Relaxed structures: ScAl3N4

A uniaxial stress strained ScAl3N4 along [110]. Positive strain is tensile. The atoms and the rest of the lattice relaxed, so that the only stress is the imposed one.

ScAl3N4 (Pm-3m), +1% uniaxial strain along [110], relaxed in PBEsol (VASP):
{"group": "Cmmm", "cell": {"a": 5.924, "b": 5.982, "c": 4.173}, "sites": [["Al", "2d", 0, 0, 0.5], ["Al", "4e", 0.25, 0.25, 0], ["N", "2a", 0, 0, 0], ["N", "2b", 0, 0.5, 0], ["N", "4f", 0.25, 0.25, 0.5], ["Sc", "2c", 0, 0.5, 0.5]]}

ScAl3N4 (Pm-3m), +2% uniaxial strain along [110], relaxed in PBEsol (VASP):
{"group": "Cmmm", "cell": {"a": 5.926, "b": 6.041, "c": 4.158}, "sites": [["Al", "2d", 0, 0, 0.5], ["Al", "4e", 0.25, 0.25, 0], ["N", "2a", 0, 0, 0], ["N", "2b", 0, 0.5, 0], ["N", "4f", 0.25, 0.25, 0.5], ["Sc", "2c", 0, 0.5, 0.5]]}

ScAl3N4 (Pm-3m), +3% uniaxial strain along [110], relaxed in PBEsol (VASP):
{"group": "Cmmm", "cell": {"a": 5.929, "b": 6.1, "c": 4.144}, "sites": [["Al", "2d", 0, 0, 0.5], ["Al", "4e", 0.25, 0.25, 0], ["N", "2a", 0, 0, 0], ["N", "2b", 0, 0.5, 0], ["N", "4f", 0.25, 0.25, 0.5], ["Sc", "2c", 0, 0.5, 0.5]]}

ScAl3N4 (Pm-3m), +3% uniaxial strain along [110], other dimensions held, relaxed in PBEsol (VASP):
{"group": "Cmmm", "cell": {"a": 5.922, "b": 6.1, "c": 4.188}, "sites": [["Al", "2d", 0, 0, 0.5], ["Al", "4e", 0.25, 0.25, 0], ["N", "2a", 0, 0, 0], ["N", "2b", 0, 0.5, 0], ["N", "4f", 0.25, 0.25, 0.5], ["Sc", "2c", 0, 0.5, 0.5]]}
